VRuSi (P31m)

This crystal was built from WRuSi (P-62m; itself made from ZrRuSi by substitution) by replacing W by V.

How was it computed?
We optimised the atoms and lattice with plane-wave PBEsol in our DFT code, keeping the symmetry.

Computing times, on virtual CPUs of a shared Intel Xeon (Granite Rapids) server
Method | k-points | One run
PBEsol (our DFT code) | 6×6×8 | 60 s on 1 CPU
r2SCAN+rVV10 (VASP) | 6×6×8 | not given
One run is the wall time to compute the 9-atom cell from scratch, at fixed geometry with those k-points, plus any analysis of its bands, orbitals and charges, which differs between methods.

A machine-learned potential finds that this structure, once disturbed, distorts and gains at least 53 meV per atom. The density of states is a broadened average over interpolated bands, and can be 20% or more from the value at the Fermi level itself. A review of the runs doubts the density of states, as the average over energy may be far from the value at the Fermi level itself, and can even change the other way.

Where are the atoms?
{"space_group": "P31m (No. 157)", "abc_angstrom": [6.241, 6.241, 3.55], "angles": [90, 90, 120], "sites": [["Si", "1a", 0, 0, 0.5338], ["Si", "2b", 0.3333, 0.6667, 0.9718], ["Ru", "3c", 0, 0.7463, 0.0329], ["V", "3c", 0, 0.4168, 0.4745]]}

What does the calculation predict?
Formation energy (eV/atom): PBEsol gives −0.502
Volume per atom (Å³): PBEsol gives 13.30
Density of states at E_F (states/eV per atom): PBEsol gives 1.09
Highest phonon at Γ (cm⁻¹): PBEsol gives 498

It has no band gap in PBEsol, and the states at the Fermi level are mainly V d and Ru d.

What is known of its stability?
At 0 K, PBEsol finds no imaginary vibration at the zone centre. The machine-learned potential PET-OMat-S relaxes the crystal into a higher symmetry, or very nearly so.